Relaxed structures: TaW3S6Te2

In TaW3S6Te2, one Te atom in 6 (next to 3 Ta) was replaced by Cl, As or Sb. All runs used one cell of 36 atoms, in which the atoms and the lattice relaxed.

Cl substituting for Te (next to 3 Ta) in TaW3S6Te2 (P3m1), 1 in 6, relaxed in PBE+D3(BJ):
{"group": "P31m", "cell": {"a": 5.606, "c": 25.178}, "sites": [["Cl", "1a", 0, 0, 0.0726], ["S", "1a", 0, 0, 0.1981], ["S", "1a", 0, 0, 0.6934], ["S", "2b", "1/3", "2/3", 0.1979], ["S", "2b", "1/3", "2/3", 0.6933], ["S", "3c", 0, 0.3321, 0.931], ["S", "3c", 0, 0.3333, 0.4337], ["S", "3c", 0, 0.3333, 0.3108], ["S", "3c", 0, 0.3337, 0.8081], ["Ta", "3c", 0, 0.3361, 0.1361], ["Te", "1a", 0, 0, 0.5553], ["Te", "2b", "1/3", "2/3", 0.0518], ["Te", "2b", "1/3", "2/3", 0.5553], ["W", "1a", 0, 0, 0.3723], ["W", "1a", 0, 0, 0.8694], ["W", "2b", "1/3", "2/3", 0.3723], ["W", "2b", "1/3", "2/3", 0.8697], ["W", "3c", 0, 0.3333, 0.6331]]}

As substituting for Te (next to 3 Ta) in TaW3S6Te2 (P3m1), 1 in 6, relaxed in PBE+D3(BJ):
{"group": "P31m", "cell": {"a": 5.561, "c": 25.348}, "sites": [["As", "1a", 0, 0, 0.0549], ["S", "1a", 0, 0, 0.2], ["S", "1a", 0, 0, 0.6937], ["S", "2b", "1/3", "2/3", 0.1995], ["S", "2b", "1/3", "2/3", 0.6937], ["S", "3c", 0, 0.3325, 0.9305], ["S", "3c", 0, 0.3333, 0.435], ["S", "3c", 0, 0.3334, 0.3123], ["S", "3c", 0, 0.3335, 0.8077], ["Ta", "3c", 0, 0.3304, 0.1376], ["Te", "1a", 0, 0, 0.5557], ["Te", "2b", "1/3", "2/3", 0.0496], ["Te", "2b", "1/3", "2/3", 0.5557], ["W", "1a", 0, 0, 0.3737], ["W", "1a", 0, 0, 0.8691], ["W", "2b", "1/3", "2/3", 0.3737], ["W", "2b", "1/3", "2/3", 0.8692], ["W", "3c", 0, 0.3333, 0.6335]]}

Sb substituting for Te (next to 3 Ta) in TaW3S6Te2 (P3m1), 1 in 6, relaxed in PBE+D3(BJ):
{"group": "P31m", "cell": {"a": 5.576, "c": 25.412}, "sites": [["S", "1a", 0, 0, 0.2015], ["S", "1a", 0, 0, 0.6931], ["S", "2b", "1/3", "2/3", 0.201], ["S", "2b", "1/3", "2/3", 0.6931], ["S", "3c", 0, 0.3332, 0.8069], ["S", "3c", 0, 0.3333, 0.4353], ["S", "3c", 0, 0.3334, 0.3131], ["S", "3c", 0, 0.3337, 0.9291], ["Sb", "1a", 0, 0, 0.046], ["Ta", "3c", 0, 0.3303, 0.1396], ["Te", "1a", 0, 0, 0.5557], ["Te", "2b", "1/3", "2/3", 0.0528], ["Te", "2b", "1/3", "2/3", 0.5557], ["W", "1a", 0, 0, 0.3742], ["W", "1a", 0, 0, 0.8681], ["W", "2b", "1/3", "2/3", 0.3742], ["W", "2b", "1/3", "2/3", 0.868], ["W", "3c", 0, 0.3333, 0.6332]]}
